Relaxed structures: Ba2MgUO6

One point defect at a time was put into Ba2MgUO6: Ba vacancy; Mg-on-U antisite; H interstitial. The perfect cell has 40 atoms. In each cell the atoms and the lattice relaxed.

A neutral Ba vacancy in Ba2MgUO6 (Fm-3m), 40-atom cell, spin-polarized, relaxed in PBEsol:
{"group": "P-43m", "cell": {"a": 8.313}, "sites": [["Ba", "1a", 0, 0, 0], ["Ba", "3c", 0, 0.5, 0.5], ["Ba", "3d", 0, 0, 0.5], ["Mg", "4e", 0.2527, 0.2527, 0.7473], ["O", "12i", 0.0029, 0.2489, 0.2489], ["O", "12i", 0.2397, 0.2397, 0.4983], ["U", "4e", 0.2524, 0.2524, 0.2524]]}

A neutral Mg-on-U antisite in Ba2MgUO6 (Fm-3m), 40-atom cell, spin-polarized, relaxed in PBEsol:
{"group": "Pm-3m", "cell": {"a": 8.29}, "sites": [["Ba", "8g", 0.2606, 0.2606, 0.2606], ["Mg", "1a", 0, 0, 0], ["Mg", "1b", 0.5, 0.5, 0.5], ["Mg", "3c", 0, 0.5, 0.5], ["O", "6e", 0, 0, 0.2538], ["O", "6f", 0.2501, 0.5, 0.5], ["O", "12h", 0, 0.2495, 0.5], ["U", "3d", 0, 0, 0.5]]}

A neutral H interstitial in Ba2MgUO6 (Fm-3m), 40-atom cell, spin-polarized, relaxed in PBEsol:
41
Lattice="-0.0044 -6.8636 4.8549 -5.8999 3.4471 4.8821 -5.8383 -3.4169 -4.8287" pbc="T T T"
O -4.57 -2.491 -3.483
U -8.847 -1.656 -2.333
Ba -5.908 -3.379 -1.186
O -2.985 -3.399 -1.21
O -8.848 -3.358 -1.118
O -7.144 -5.838 -0.996
Mg -0.061 0.019 0.027
Mg -5.932 0.037 0.057
O -4.446 -4.4 1.111
O -0.109 -1.737 1.228
Ba -2.988 -1.557 1.229
O -7.529 0.804 1.193
O -1.642 0.827 1.196
Ba -5.914 -6.865 1.274
Ba -8.881 -1.665 1.255
O -5.899 -1.722 1.269
O -7.511 -4.151 1.443
H -3.503 -4.156 1.443
O -4.566 0.95 1.372
O -1.919 -4.123 1.488
U -2.985 -8.564 2.45
U -0.121 -3.419 2.446
U -5.927 -3.373 2.514
O -10.155 -2.664 3.483
O -4.272 -2.661 3.495
O -7.266 -7.736 3.599
Ba -8.883 -5.131 3.708
O -5.918 -5.059 3.711
O -0.101 -5.094 3.671
Ba -5.946 0.07 3.683
O -10.21 -7.592 3.81
O -4.333 -7.611 3.751
Ba -2.987 -5.183 3.815
O -7.172 -2.382 3.867
Mg -8.827 -1.785 4.761
Mg -3.012 -1.687 4.897
O -4.76 -0.949 5.969
O -8.876 -3.47 6.064
Ba -5.955 -3.419 6.144
O -3.01 -3.414 6.114
O -7.324 -4.301 8.447
